Computed properties of V10PtRh (Pmmm)

This crystal was built from V5Rh (Cmmm) by making a 1 + 1 superlattice of Rh and Pt (010) planes.

Structure relaxed by r2SCAN in our DFT code. Also run on that structure: LDA (Quantum ESPRESSO). Relaxed separately: the hybrid HSE06 (our DFT code) and the machine-learned potential PET-OMat-S.

Computing times, on virtual CPUs of a shared AMD EPYC server
Method | k-points | One run
r2SCAN (our DFT code) | 8×8×4 | 2 min on 1 CPU
r2SCAN (VASP) | 8×8×4 | not given
LDA (Quantum ESPRESSO) | 8×8×4 | not given
v2-sregTM (VASP) | 8×8×4 | not given
r2SCAN+SOC (our DFT code) | 8×8×4 | 95 s on 4 CPUs
HSE06 (our DFT code) | 8×8×4 | 74 s on 8 CPUs
PET-OMat-S | n/a | under 1 s on 1 CPU
One run is the wall time to compute the 12-atom cell from scratch, at fixed geometry with those k-points, plus any analysis of its bands, orbitals and charges, which differs between methods.

HSE06 tends to make a metal's bands too wide and its moments too large, so a GGA is often nearer to measurement. The density of states is a broadened average over interpolated bands, and can be 20% or more from the value at the Fermi level itself. The k-mesh alone can make changes of about 3% in the density of states, so its trend here is hardly resolved.

{"space_group": "Pmmm (No. 47)", "abc_angstrom": [4.2, 4.216, 9.004], "angles": [90, 90, 90], "sites": [["V", "1a", 0, 0, 0], ["V", "1g", 0, 0.5, 0.5], ["V", "2q", 0, 0, 0.3301], ["V", "2r", 0, 0.5, 0.1742], ["V", "2s", 0.5, 0, 0.1697], ["V", "2t", 0.5, 0.5, 0.3335], ["Pt", "1f", 0.5, 0.5, 0], ["Rh", "1d", 0.5, 0, 0.5]]}

At 0 K, PET-OMat-S finds no imaginary vibration in a supercell of 48 atoms.

Property | r2SCAN | HSE06 | PET-OMat-S | LDA
Formation energy (eV/atom) | −0.295 | −0.349 | −0.255 | n/a
Volume per atom (Å³) | 13.29 | 13.07 | 13.54 | n/a
Bulk modulus (GPa) | n/a | n/a | 199 | n/a
Density of states within 0.4 eV of E_F (states/eV per atom) | 0.80 | 0.52 | n/a | 0.89

It has no band gap in r2SCAN, and the states at the Fermi level are mainly V d. It has none in HSE06 either.